Relaxed structures: HfO2

Films of HfO2 with (010) faces were cut to different thicknesses. Each has the bulk's composition, and bare surfaces. The in-plane lattice was held at the bulk's, and all atoms relaxed.

HfO2 (P21212), relaxed in PBEsol (VASP):
{"group": "P2_12_12", "cell": {"a": 5.092, "b": 5.131, "c": 4.876}, "sites": [["Hf", "4c", 0.2208, 0.781, 0.2721], ["O", "2a", 0, 0, 0.5778], ["O", "2b", 0, 0.5, 0.4955], ["O", "4c", 0.1794, 0.1701, 0.1063]]}

The (010) surface of HfO2 (P21212), 5.1 Å film, relaxed in PBEsol (VASP):
12
Lattice="4.8752 0 0 0 5.1108 0 0 0 17.8157" pbc="T T F"
O 0.545 1.758 6.746
Hf 1.363 3.529 6.811
O 2.666 4.865 7.523
O 2.668 2.436 7.778
O 0.29 4.249 8.224
Hf 1.389 1.051 8.545
Hf 3.486 3.607 9.271
O 4.586 1.694 9.592
O 2.207 4.992 10.037
O 2.209 2.309 10.293
Hf 3.512 0.973 11.004
O 4.33 4.313 11.07

The (010) surface of HfO2 (P21212), 7.7 Å film, relaxed in PBEsol (VASP):
18
Lattice="4.8752 0 0 0 5.1108 0 0 0 20.3849" pbc="T T F"
O 0.579 1.838 6.727
Hf 1.411 3.596 6.767
O 2.666 4.961 7.556
O 2.689 2.511 7.743
O 0.35 4.281 8.2
Hf 1.345 1.15 8.583
Hf 3.492 3.749 9.145
O 4.434 1.489 9.443
O 2.246 0 10.192
O 2.048 2.555 10.192
O 4.434 3.621 10.942
Hf 3.492 1.362 11.24
Hf 1.345 3.961 11.802
O 0.35 0.83 12.185
O 2.689 2.599 12.642
O 2.666 0.15 12.829
Hf 1.411 1.515 13.618
O 0.579 3.273 13.658

The (010) surface of HfO2 (P21212), 10.3 Å film, relaxed in PBEsol (VASP):
24
Lattice="4.8752 0 0 0 5.1108 0 0 0 22.9541" pbc="T T F"
O 0.735 1.707 6.578
Hf 1.382 3.515 6.769
O 2.449 5.079 7.621
O 2.835 2.651 7.665
O 0.45 3.483 8.453
Hf 1.367 1.347 8.666
Hf 3.49 4.043 9.091
O 4.39 0.94 9.326
O 2.045 0.005 10.203
O 2.366 2.552 10.174
O 4.364 4.202 11.044
Hf 3.562 1.142 11.299
Hf 1.313 3.697 11.656
O 0.511 1.646 11.91
O 2.83 2.561 12.751
O 2.51 5.108 12.78
O 0.485 3.496 13.628
Hf 1.385 1.488 13.863
Hf 3.508 3.902 14.288
O 4.426 0.928 14.501
O 2.04 0.095 15.29
O 2.426 2.523 15.333
Hf 3.493 0.959 16.186
O 4.141 4.262 16.376
